Relaxed structures: LiMnO2

Biaxial strain was applied to LiMnO2 in the (010) plane. Positive strain is tensile. The atoms and the rest of the lattice relaxed, so that the only stress is the imposed one.

LiMnO2 (Pmmn), spin-polarized, relaxed in r2SCAN (VASP):
{"group": "Pmmn", "origin": 2, "cell": {"a": 2.798, "b": 4.557, "c": 5.708}, "sites": [["Li", "2a", 0.25, 0.25, 0.6186], ["Mn", "2a", 0.25, 0.25, 0.1351], ["O", "2b", 0.25, 0.75, 0.1013], ["O", "2b", 0.25, 0.75, 0.6402]]}

LiMnO2 (Pmmn), spin-polarized, relaxed in PBEsol (VASP):
{"group": "Pmmn", "origin": 2, "cell": {"a": 2.772, "b": 4.552, "c": 5.687}, "sites": [["Li", "2a", 0.25, 0.25, 0.6191], ["Mn", "2a", 0.25, 0.25, 0.1335], ["O", "2b", 0.25, 0.75, 0.1026], ["O", "2b", 0.25, 0.75, 0.6419]]}

LiMnO2 (Pmmn), +0.5% biaxial strain in the (010) plane, spin-polarized, relaxed in r2SCAN (VASP):
{"group": "P2/c", "cell": {"a": 2.812, "b": 5.738, "c": 5.335, "beta": 121.8}, "sites": [["Li", "2e", 0, 0.3822, 0.25], ["Mn", "2e", 0, 0.135, 0.75], ["O", "2f", 0.5, 0.1, 0.25], ["O", "2f", 0.5, 0.3587, 0.75]]}

LiMnO2 (Pmmn), +0.5% biaxial strain in the (010) plane, spin-polarized, relaxed in PBEsol (VASP):
{"group": "Pmmn", "origin": 2, "cell": {"a": 2.786, "b": 4.528, "c": 5.716}, "sites": [["Li", "2a", 0.25, 0.25, 0.6188], ["Mn", "2a", 0.25, 0.25, 0.1337], ["O", "2b", 0.25, 0.75, 0.1012], ["O", "2b", 0.25, 0.75, 0.643]]}

LiMnO2 (Pmmn), +1% biaxial strain in the (010) plane, spin-polarized, relaxed in r2SCAN (VASP):
{"group": "P2/c", "cell": {"a": 2.826, "b": 5.767, "c": 5.323, "beta": 122.05}, "sites": [["Li", "2f", 0.5, 0.3827, 0.25], ["Mn", "2f", 0.5, 0.1351, 0.75], ["O", "2e", 0, 0.0988, 0.25], ["O", "2e", 0, 0.3575, 0.75]]}

LiMnO2 (Pmmn), +1% biaxial strain in the (010) plane, spin-polarized, relaxed in PBEsol (VASP):
{"group": "P2/c", "cell": {"a": 2.8, "b": 5.744, "c": 5.304, "beta": 121.85}, "sites": [["Li", "2f", 0.5, 0.3817, 0.25], ["Mn", "2f", 0.5, 0.1339, 0.75], ["O", "2e", 0, 0.0998, 0.25], ["O", "2e", 0, 0.356, 0.75]]}

LiMnO2 (Pmmn), +1.5% biaxial strain in the (010) plane, spin-polarized, relaxed in r2SCAN (VASP):
{"group": "P2/c", "cell": {"a": 2.84, "b": 5.795, "c": 5.312, "beta": 122.3}, "sites": [["Li", "2e", 0, 0.3844, 0.25], ["Mn", "2e", 0, 0.135, 0.75], ["O", "2f", 0.5, 0.0976, 0.25], ["O", "2f", 0.5, 0.3564, 0.75]]}

LiMnO2 (Pmmn), +1.5% biaxial strain in the (010) plane, spin-polarized, relaxed in PBEsol (VASP):
{"group": "P2/c", "cell": {"a": 2.814, "b": 5.773, "c": 5.291, "beta": 122.1}, "sites": [["Li", "2e", 0, 0.3821, 0.25], ["Mn", "2e", 0, 0.1341, 0.75], ["O", "2f", 0.5, 0.0984, 0.25], ["O", "2f", 0.5, 0.355, 0.75]]}

LiMnO2 (Pmmn), +1.5% biaxial strain in the (010) plane, other dimensions held, spin-polarized, relaxed in r2SCAN (VASP):
{"group": "P2/c", "cell": {"a": 2.84, "b": 5.795, "c": 5.368, "beta": 121.94}, "sites": [["Li", "2e", 0, 0.3831, 0.75], ["Mn", "2e", 0, 0.1342, 0.25], ["O", "2f", 0.5, 0.0979, 0.75], ["O", "2f", 0.5, 0.3556, 0.25]]}

LiMnO2 (Pmmn), +1.5% biaxial strain in the (010) plane, other dimensions held, spin-polarized, relaxed in PBEsol (VASP):
{"group": "Pmmn", "origin": 2, "cell": {"a": 2.814, "b": 4.552, "c": 5.773}, "sites": [["Li", "2a", 0.25, 0.25, 0.6183], ["Mn", "2a", 0.25, 0.25, 0.1331], ["O", "2b", 0.25, 0.75, 0.0988], ["O", "2b", 0.25, 0.75, 0.6459]]}
